Relaxed structures: BeZnHg3Te5

Biaxial strain was applied to BeZnHg3Te5 in the (001) plane. Positive strain is tensile. Indices refer to the conventional cell of the ordered crystal (Pm). On the hexagonal axes of the simpler crystal in which Hg and Zn aren't told apart, (001) is of the type {0001}. The atoms and the rest of the lattice relaxed, so that the only stress is the imposed one.

BeZnHg3Te5 (Pm), relaxed in HSE06 (VASP):
{"group": "Pm", "cell": {"a": 7.716, "b": 4.449, "c": 18.456, "beta": 98.14}, "sites": [["Be", "1a", 0.4998, 0, 0.499], ["Be", "1b", 0.9992, 0.5, 0.4987], ["Hg", "1a", 0.1031, 0, 0.3068], ["Hg", "1a", 0.2957, 0, 0.8996], ["Hg", "1a", 0.7023, 0, 0.098], ["Hg", "1a", 0.8929, 0, 0.6886], ["Hg", "1b", 0.4019, 0.5, 0.6893], ["Hg", "1b", 0.6001, 0.5, 0.306], ["Te", "1a", 0.0627, 0, 0.1535], ["Te", "1a", 0.2482, 0, 0.7464], ["Te", "1a", 0.4561, 0, 0.3671], ["Te", "1a", 0.6612, 0, 0.9446], ["Te", "1a", 0.8441, 0, 0.5349], ["Te", "1b", 0.1387, 0.5, 0.9579], ["Te", "1b", 0.3461, 0.5, 0.535], ["Te", "1b", 0.5382, 0.5, 0.153], ["Te", "1b", 0.7543, 0.5, 0.7531], ["Te", "1b", 0.9544, 0.5, 0.3661], ["Zn", "1b", 0.1977, 0.5, 0.1037], ["Zn", "1b", 0.8034, 0.5, 0.8988]]}

BeZnHg3Te5 (Pm), -1% biaxial strain in the (001) plane, relaxed in HSE06 (VASP):
{"group": "Pm", "cell": {"a": 7.639, "b": 4.405, "c": 18.576, "beta": 98.0}, "sites": [["Be", "1a", 0.4996, 0, 0.499], ["Be", "1b", 0.9994, 0.5, 0.4988], ["Hg", "1a", 0.1026, 0, 0.3059], ["Hg", "1a", 0.2942, 0, 0.8984], ["Hg", "1a", 0.702, 0, 0.0966], ["Hg", "1a", 0.8917, 0, 0.6874], ["Hg", "1b", 0.4023, 0.5, 0.6884], ["Hg", "1b", 0.6001, 0.5, 0.3053], ["Te", "1a", 0.0627, 0, 0.1541], ["Te", "1a", 0.2479, 0, 0.7467], ["Te", "1a", 0.4562, 0, 0.3679], ["Te", "1a", 0.6608, 0, 0.9448], ["Te", "1a", 0.8441, 0, 0.5352], ["Te", "1b", 0.1392, 0.5, 0.9589], ["Te", "1b", 0.3463, 0.5, 0.5355], ["Te", "1b", 0.5392, 0.5, 0.1537], ["Te", "1b", 0.755, 0.5, 0.754], ["Te", "1b", 0.9548, 0.5, 0.3671], ["Zn", "1b", 0.1981, 0.5, 0.1037], ["Zn", "1b", 0.8039, 0.5, 0.8986]]}

BeZnHg3Te5 (Pm), -1% biaxial strain in the (001) plane, relaxed in PBEsol (VASP):
{"group": "Pm", "cell": {"a": 7.579, "b": 4.373, "c": 18.446, "beta": 97.97}, "sites": [["Be", "1a", 0.4987, 0, 0.4998], ["Be", "1b", 0.9988, 0.5, 0.4995], ["Hg", "1a", 0.1024, 0, 0.3054], ["Hg", "1a", 0.2937, 0, 0.8991], ["Hg", "1a", 0.703, 0, 0.0964], ["Hg", "1a", 0.893, 0, 0.6866], ["Hg", "1b", 0.4049, 0.5, 0.6882], ["Hg", "1b", 0.5995, 0.5, 0.3046], ["Te", "1a", 0.0642, 0, 0.1537], ["Te", "1a", 0.2488, 0, 0.7472], ["Te", "1a", 0.4559, 0, 0.3682], ["Te", "1a", 0.6612, 0, 0.9442], ["Te", "1a", 0.8429, 0, 0.5345], ["Te", "1b", 0.1372, 0.5, 0.9597], ["Te", "1b", 0.3452, 0.5, 0.5351], ["Te", "1b", 0.5379, 0.5, 0.1531], ["Te", "1b", 0.7571, 0.5, 0.7549], ["Te", "1b", 0.9541, 0.5, 0.3673], ["Zn", "1b", 0.198, 0.5, 0.1037], ["Zn", "1b", 0.8036, 0.5, 0.8987]]}

BeZnHg3Te5 (Pm), -1% biaxial strain in the (001) plane, relaxed in r2SCAN (VASP):
{"group": "Pm", "cell": {"a": 7.637, "b": 4.411, "c": 18.59, "beta": 97.99}, "sites": [["Be", "1a", 0.4989, 0, 0.4991], ["Be", "1b", 0.9991, 0.5, 0.4991], ["Hg", "1a", 0.102, 0, 0.3051], ["Hg", "1a", 0.2914, 0, 0.8986], ["Hg", "1a", 0.7027, 0, 0.0955], ["Hg", "1a", 0.8921, 0, 0.6872], ["Hg", "1b", 0.4056, 0.5, 0.6888], ["Hg", "1b", 0.5995, 0.5, 0.3045], ["Te", "1a", 0.0643, 0, 0.1535], ["Te", "1a", 0.249, 0, 0.7471], ["Te", "1a", 0.4558, 0, 0.3679], ["Te", "1a", 0.6602, 0, 0.9438], ["Te", "1a", 0.8434, 0, 0.5353], ["Te", "1b", 0.1368, 0.5, 0.9601], ["Te", "1b", 0.346, 0.5, 0.5358], ["Te", "1b", 0.5385, 0.5, 0.153], ["Te", "1b", 0.758, 0.5, 0.7556], ["Te", "1b", 0.9544, 0.5, 0.3671], ["Zn", "1b", 0.1989, 0.5, 0.1039], ["Zn", "1b", 0.8034, 0.5, 0.8991]]}

BeZnHg3Te5 (Pm), -2% biaxial strain in the (001) plane, relaxed in HSE06 (VASP):
{"group": "Pm", "cell": {"a": 7.562, "b": 4.36, "c": 18.701, "beta": 97.87}, "sites": [["Be", "1a", 0.4995, 0, 0.4989], ["Be", "1b", 0.9996, 0.5, 0.499], ["Hg", "1a", 0.1021, 0, 0.3051], ["Hg", "1a", 0.2925, 0, 0.897], ["Hg", "1a", 0.7012, 0, 0.0953], ["Hg", "1a", 0.8904, 0, 0.6862], ["Hg", "1b", 0.4031, 0.5, 0.6874], ["Hg", "1b", 0.6001, 0.5, 0.3046], ["Te", "1a", 0.0624, 0, 0.1547], ["Te", "1a", 0.2477, 0, 0.747], ["Te", "1a", 0.4564, 0, 0.3687], ["Te", "1a", 0.6603, 0, 0.9452], ["Te", "1a", 0.8441, 0, 0.5356], ["Te", "1b", 0.14, 0.5, 0.96], ["Te", "1b", 0.3465, 0.5, 0.5359], ["Te", "1b", 0.5399, 0.5, 0.1545], ["Te", "1b", 0.7559, 0.5, 0.755], ["Te", "1b", 0.9552, 0.5, 0.3681], ["Zn", "1b", 0.1983, 0.5, 0.1036], ["Zn", "1b", 0.8047, 0.5, 0.8986]]}

BeZnHg3Te5 (Pm), -2% biaxial strain in the (001) plane, relaxed in PBEsol (VASP):
{"group": "Pm", "cell": {"a": 7.502, "b": 4.329, "c": 18.59, "beta": 97.79}, "sites": [["Be", "1a", 0.4989, 0, 0.4995], ["Be", "1b", 0.9996, 0.5, 0.4997], ["Hg", "1a", 0.1017, 0, 0.3042], ["Hg", "1a", 0.2914, 0, 0.8975], ["Hg", "1a", 0.7017, 0, 0.0945], ["Hg", "1a", 0.8909, 0, 0.6853], ["Hg", "1b", 0.4055, 0.5, 0.6873], ["Hg", "1b", 0.5998, 0.5, 0.3039], ["Te", "1a", 0.0632, 0, 0.1543], ["Te", "1a", 0.2478, 0, 0.7474], ["Te", "1a", 0.4558, 0, 0.3691], ["Te", "1a", 0.6604, 0, 0.9442], ["Te", "1a", 0.8431, 0, 0.5348], ["Te", "1b", 0.1384, 0.5, 0.9612], ["Te", "1b", 0.346, 0.5, 0.5357], ["Te", "1b", 0.5392, 0.5, 0.1541], ["Te", "1b", 0.7579, 0.5, 0.7561], ["Te", "1b", 0.9549, 0.5, 0.3685], ["Zn", "1b", 0.1986, 0.5, 0.104], ["Zn", "1b", 0.8052, 0.5, 0.8987]]}

BeZnHg3Te5 (Pm), -2% biaxial strain in the (001) plane, relaxed in r2SCAN (VASP):
{"group": "Pm", "cell": {"a": 7.56, "b": 4.366, "c": 18.717, "beta": 97.85}, "sites": [["Be", "1a", 0.4986, 0, 0.4989], ["Be", "1b", 0.9995, 0.5, 0.4993], ["Hg", "1a", 0.1014, 0, 0.304], ["Hg", "1a", 0.2894, 0, 0.8966], ["Hg", "1a", 0.7, 0, 0.0937], ["Hg", "1a", 0.89, 0, 0.6858], ["Hg", "1b", 0.4075, 0.5, 0.688], ["Hg", "1b", 0.6001, 0.5, 0.3039], ["Te", "1a", 0.0623, 0, 0.1539], ["Te", "1a", 0.2484, 0, 0.747], ["Te", "1a", 0.4559, 0, 0.3686], ["Te", "1a", 0.6596, 0, 0.9438], ["Te", "1a", 0.8433, 0, 0.5355], ["Te", "1b", 0.1391, 0.5, 0.9614], ["Te", "1b", 0.3465, 0.5, 0.5364], ["Te", "1b", 0.5389, 0.5, 0.154], ["Te", "1b", 0.7597, 0.5, 0.757], ["Te", "1b", 0.9554, 0.5, 0.3683], ["Zn", "1b", 0.1983, 0.5, 0.1043], ["Zn", "1b", 0.806, 0.5, 0.8996]]}

BeZnHg3Te5 (Pm), -3% biaxial strain in the (001) plane, relaxed in HSE06 (VASP):
{"group": "Pm", "cell": {"a": 7.485, "b": 4.316, "c": 18.825, "beta": 97.75}, "sites": [["Be", "1a", 0.4993, 0, 0.4988], ["Be", "1b", 0.9998, 0.5, 0.4992], ["Hg", "1a", 0.1013, 0, 0.304], ["Hg", "1a", 0.2903, 0, 0.8953], ["Hg", "1a", 0.7, 0, 0.0937], ["Hg", "1a", 0.8885, 0, 0.6851], ["Hg", "1b", 0.4041, 0.5, 0.6864], ["Hg", "1b", 0.6003, 0.5, 0.304], ["Te", "1a", 0.0616, 0, 0.1552], ["Te", "1a", 0.2472, 0, 0.747], ["Te", "1a", 0.4563, 0, 0.3694], ["Te", "1a", 0.6595, 0, 0.9453], ["Te", "1a", 0.844, 0, 0.5359], ["Te", "1b", 0.1417, 0.5, 0.9612], ["Te", "1b", 0.3468, 0.5, 0.5363], ["Te", "1b", 0.5412, 0.5, 0.1553], ["Te", "1b", 0.7569, 0.5, 0.7561], ["Te", "1b", 0.9559, 0.5, 0.3692], ["Zn", "1b", 0.1989, 0.5, 0.1038], ["Zn", "1b", 0.8064, 0.5, 0.8988]]}

BeZnHg3Te5 (Pm), -3% biaxial strain in the (001) plane, relaxed in PBEsol (VASP):
{"group": "Pm", "cell": {"a": 7.426, "b": 4.285, "c": 18.73, "beta": 97.62}, "sites": [["Be", "1a", 0.4984, 0, 0.4993], ["Be", "1b", 0.9999, 0.5, 0.4999], ["Hg", "1a", 0.1008, 0, 0.303], ["Hg", "1a", 0.2892, 0, 0.8956], ["Hg", "1a", 0.6998, 0, 0.0926], ["Hg", "1a", 0.888, 0, 0.6839], ["Hg", "1b", 0.4068, 0.5, 0.6865], ["Hg", "1b", 0.6005, 0.5, 0.3034], ["Te", "1a", 0.0618, 0, 0.1547], ["Te", "1a", 0.2465, 0, 0.7473], ["Te", "1a", 0.4556, 0, 0.3699], ["Te", "1a", 0.6596, 0, 0.9442], ["Te", "1a", 0.8428, 0, 0.5352], ["Te", "1b", 0.1409, 0.5, 0.9626], ["Te", "1b", 0.3464, 0.5, 0.5364], ["Te", "1b", 0.5407, 0.5, 0.1552], ["Te", "1b", 0.7592, 0.5, 0.7575], ["Te", "1b", 0.9561, 0.5, 0.3697], ["Zn", "1b", 0.1993, 0.5, 0.1042], ["Zn", "1b", 0.8078, 0.5, 0.899]]}

BeZnHg3Te5 (Pm), -3% biaxial strain in the (001) plane, relaxed in r2SCAN (VASP):
{"group": "Pm", "cell": {"a": 7.483, "b": 4.322, "c": 18.847, "beta": 97.72}, "sites": [["Be", "1a", 0.499, 0, 0.4987], ["Be", "1b", 0.0006, 0.5, 0.4995], ["Hg", "1a", 0.1016, 0, 0.3027], ["Hg", "1a", 0.2842, 0, 0.8943], ["Hg", "1a", 0.6968, 0, 0.0917], ["Hg", "1a", 0.888, 0, 0.6845], ["Hg", "1b", 0.4109, 0.5, 0.6871], ["Hg", "1b", 0.6019, 0.5, 0.3034], ["Te", "1a", 0.0598, 0, 0.1543], ["Te", "1a", 0.2483, 0, 0.7466], ["Te", "1a", 0.4566, 0, 0.3693], ["Te", "1a", 0.6564, 0, 0.9438], ["Te", "1a", 0.8438, 0, 0.5358], ["Te", "1b", 0.14, 0.5, 0.9629], ["Te", "1b", 0.3477, 0.5, 0.5369], ["Te", "1b", 0.5396, 0.5, 0.155], ["Te", "1b", 0.7623, 0.5, 0.7586], ["Te", "1b", 0.9575, 0.5, 0.3695], ["Zn", "1b", 0.1982, 0.5, 0.1048], ["Zn", "1b", 0.8064, 0.5, 0.9004]]}

BeZnHg3Te5 (Pm), -3% biaxial strain in the (001) plane, other dimensions held, relaxed in HSE06 (VASP):
{"group": "Pm", "cell": {"a": 7.485, "b": 4.316, "c": 18.445, "beta": 97.9}, "sites": [["Be", "1a", 0.4995, 0, 0.4996], ["Be", "1b", 0.0005, 0.5, 0.4999], ["Hg", "1a", 0.102, 0, 0.305], ["Hg", "1a", 0.2906, 0, 0.8967], ["Hg", "1a", 0.7009, 0, 0.0947], ["Hg", "1a", 0.8891, 0, 0.6853], ["Hg", "1b", 0.405, 0.5, 0.6875], ["Hg", "1b", 0.6006, 0.5, 0.3045], ["Te", "1a", 0.0619, 0, 0.1547], ["Te", "1a", 0.2472, 0, 0.7465], ["Te", "1a", 0.4566, 0, 0.369], ["Te", "1a", 0.6591, 0, 0.9444], ["Te", "1a", 0.8439, 0, 0.5348], ["Te", "1b", 0.1399, 0.5, 0.9605], ["Te", "1b", 0.3467, 0.5, 0.5356], ["Te", "1b", 0.5399, 0.5, 0.1543], ["Te", "1b", 0.7578, 0.5, 0.7554], ["Te", "1b", 0.9557, 0.5, 0.3687], ["Zn", "1b", 0.1981, 0.5, 0.1041], ["Zn", "1b", 0.8049, 0.5, 0.8989]]}

BeZnHg3Te5 (Pm), -3% biaxial strain in the (001) plane, other dimensions held, relaxed in PBEsol (VASP):
{"group": "Pm", "cell": {"a": 7.426, "b": 4.285, "c": 18.301, "beta": 97.87}, "sites": [["Be", "1a", 0.4979, 0, 0.5004], ["Be", "1b", 0.0001, 0.5, 0.501], ["Hg", "1a", 0.1011, 0, 0.3042], ["Hg", "1a", 0.287, 0, 0.8964], ["Hg", "1a", 0.7007, 0, 0.0934], ["Hg", "1a", 0.8894, 0, 0.6843], ["Hg", "1b", 0.4102, 0.5, 0.688], ["Hg", "1b", 0.601, 0.5, 0.3043], ["Te", "1a", 0.0624, 0, 0.1539], ["Te", "1a", 0.2479, 0, 0.7462], ["Te", "1a", 0.4557, 0, 0.3692], ["Te", "1a", 0.6573, 0, 0.9429], ["Te", "1a", 0.842, 0, 0.5338], ["Te", "1b", 0.1384, 0.5, 0.9619], ["Te", "1b", 0.3458, 0.5, 0.5357], ["Te", "1b", 0.5401, 0.5, 0.154], ["Te", "1b", 0.7624, 0.5, 0.7569], ["Te", "1b", 0.9561, 0.5, 0.3692], ["Zn", "1b", 0.1993, 0.5, 0.1048], ["Zn", "1b", 0.8054, 0.5, 0.8996]]}

BeZnHg3Te5 (Pm), -3% biaxial strain in the (001) plane, other dimensions held, relaxed in r2SCAN (VASP):
{"group": "Pm", "cell": {"a": 7.483, "b": 4.322, "c": 18.457, "beta": 97.88}, "sites": [["Be", "1a", 0.4983, 0, 0.4997], ["Be", "1b", 0.0003, 0.5, 0.5003], ["Hg", "1a", 0.1011, 0, 0.3039], ["Hg", "1a", 0.2865, 0, 0.8963], ["Hg", "1a", 0.6991, 0, 0.0932], ["Hg", "1a", 0.8904, 0, 0.6849], ["Hg", "1b", 0.4114, 0.5, 0.6882], ["Hg", "1b", 0.6007, 0.5, 0.304], ["Te", "1a", 0.0613, 0, 0.1538], ["Te", "1a", 0.2493, 0, 0.7464], ["Te", "1a", 0.4558, 0, 0.369], ["Te", "1a", 0.6575, 0, 0.943], ["Te", "1a", 0.843, 0, 0.5347], ["Te", "1b", 0.1382, 0.5, 0.9619], ["Te", "1b", 0.3466, 0.5, 0.5363], ["Te", "1b", 0.5384, 0.5, 0.1539], ["Te", "1b", 0.7632, 0.5, 0.7574], ["Te", "1b", 0.956, 0.5, 0.3688], ["Zn", "1b", 0.1976, 0.5, 0.1045], ["Zn", "1b", 0.8052, 0.5, 0.8999]]}
